Relaxed structures: CdSiAsCl

In CdSiAsCl, every Cl atom was replaced by F, Br or I. Each began in the structure of CdSiAsCl, and the atoms and the lattice relaxed within its symmetry.

CdSiAsBr (P3m1), held on the lattice of CdSiAsCl, relaxed in rev-vdW-DF2 (VASP):
{"group": "P3m1", "cell": {"a": 4.166, "c": 13.662}, "sites": [["As", "1b", "1/3", "2/3", 0.9473], ["As", "1c", "2/3", "1/3", 0.3803], ["Br", "1b", "1/3", "2/3", 0.5626], ["Br", "1c", "2/3", "1/3", 0.1376], ["Cd", "1c", "2/3", "1/3", 0.676], ["Cd", "1c", "2/3", "1/3", 0.872], ["Si", "1b", "1/3", "2/3", 0.1151], ["Si", "1b", "1/3", "2/3", 0.3092]]}
